SnGeSi2O8 (Pmmm)

The starting structure is that of SiO2 (P4_2/mnm), with 1/4 of the Si replaced by Sn and 1/4 of the Si replaced by Ge in one ordered arrangement.

The geometry is from PBEsol (GPAW, 800 eV cutoff) under symmetry constraints. Single-point runs followed with the hybrid HSE06+D3(BJ) (VASP) and SCAN (VASP). Values from the machine-learned potential MACE-MPA-0 follow a separate relaxation.

Computing times, on virtual CPUs of a shared server
Method | k-points | One run
PBEsol (GPAW) | 9×4×4 | 4.4 min on 2 CPUs
SCAN (VASP) | 9×4×4 | not given
HSE06+D3(BJ) (VASP) | 5×3×3 | not given
MACE-MPA-0 | n/a | under 1 s on 1 CPU
One run is the wall time to compute the 12-atom cell from scratch, at fixed geometry with those k-points, plus any analysis of its bands, orbitals and charges, which differs between methods.

Orthorhombic, Pmmm (No. 47), with a = 2.874 Å, b = 6.200 Å, c = 6.299 Å
O 2m (0, 0.281, 0), 2t (1/2, 1/2, 0.323), 2n (0, 0.202, 1/2), 2s (1/2, 0, 0.187)
Si 1a (0, 0, 0), 1g (0, 1/2, 1/2)
Ge 1d (1/2, 0, 1/2)
Sn 1f (1/2, 1/2, 0)

Si has 6 O at 1.74 to 1.86 Å; Sn has 6 O at 1.98 to 2.04 Å; Ge has 6 O at 1.91 to 1.97 Å.

Property | Method and value
Band gap (eV) | PBEsol gives 2.29, HSE06+D3(BJ) gives 4.27, SCAN gives 2.95
Formation energy (eV/atom) | PBEsol gives −2.139, MACE-MPA-0 gives −2.189
Volume per atom (Å³) | PBEsol gives 9.35, MACE-MPA-0 gives 9.58
Bulk modulus (GPa) | MACE-MPA-0 gives 229
Harmonic-mean electron mass (m_e) | PBEsol gives 0.294, SCAN gives 0.311
Harmonic-mean hole mass (m_e) | PBEsol gives 1.34, SCAN gives 1.35
Highest TO phonon at Γ (cm⁻¹) | PBEsol gives 889, MACE-MPA-0 gives 883

In PBEsol the gap is direct; the valence edge is mainly O p; the conduction edge is mainly O s and Ge s.

At 0 K, PBEsol finds no imaginary vibration at the zone centre.